Relaxed structures: Ba2AgAuBi2

A uniaxial stress strained Ba2AgAuBi2 along [0001]. Positive strain is tensile. The atoms and the rest of the lattice relaxed, so that the only stress is the imposed one.

Ba2AgAuBi2 (P-6m2), relaxed in r2SCAN (GPAW):
{"group": "P-6m2", "cell": {"a": 4.96, "c": 9.421}, "sites": [["Ag", "1a", 0, 0, 0], ["Au", "1d", "1/3", "2/3", 0.5], ["Ba", "2i", "2/3", "1/3", 0.2517], ["Bi", "1b", 0, 0, 0.5], ["Bi", "1c", "1/3", "2/3", 0]]}

Ba2AgAuBi2 (P-6m2), -1% uniaxial strain along [0001], relaxed in LDA (VASP) (doubtful):
{"group": "P-6m2", "cell": {"a": 4.86, "c": 8.935}, "sites": [["Ag", "1a", 0, 0, 0], ["Au", "1d", "1/3", "2/3", 0.5], ["Ba", "2i", "2/3", "1/3", 0.2517], ["Bi", "1b", 0, 0, 0.5], ["Bi", "1c", "1/3", "2/3", 0]]}

Ba2AgAuBi2 (P-6m2), -2% uniaxial strain along [0001], relaxed in LDA (VASP) (doubtful):
{"group": "P-6m2", "cell": {"a": 4.868, "c": 8.845}, "sites": [["Ag", "1a", 0, 0, 0], ["Au", "1d", "1/3", "2/3", 0.5], ["Ba", "2i", "2/3", "1/3", 0.2517], ["Bi", "1b", 0, 0, 0.5], ["Bi", "1c", "1/3", "2/3", 0]]}

Ba2AgAuBi2 (P-6m2), -3% uniaxial strain along [0001], relaxed in LDA (VASP):
{"group": "P-6m2", "cell": {"a": 4.877, "c": 8.755}, "sites": [["Ag", "1a", 0, 0, 0], ["Au", "1d", "1/3", "2/3", 0.5], ["Ba", "2i", "2/3", "1/3", 0.2516], ["Bi", "1b", 0, 0, 0.5], ["Bi", "1c", "1/3", "2/3", 0]]}

Ba2AgAuBi2 (P-6m2), -3% uniaxial strain along [0001], relaxed in r2SCAN (GPAW):
{"group": "P-6m2", "cell": {"a": 4.984, "c": 9.14}, "sites": [["Ag", "1a", 0, 0, 0], ["Au", "1d", "1/3", "2/3", 0.5], ["Ba", "2i", "2/3", "1/3", 0.2516], ["Bi", "1b", 0, 0, 0.5], ["Bi", "1c", "1/3", "2/3", 0]]}

Ba2AgAuBi2 (P-6m2), -3% uniaxial strain along [0001], other dimensions held, relaxed in LDA (VASP):
{"group": "P-6m2", "cell": {"a": 4.852, "c": 8.755}, "sites": [["Ag", "1a", 0, 0, 0], ["Au", "1d", "1/3", "2/3", 0.5], ["Ba", "2i", "2/3", "1/3", 0.2516], ["Bi", "1b", 0, 0, 0.5], ["Bi", "1c", "1/3", "2/3", 0]]}
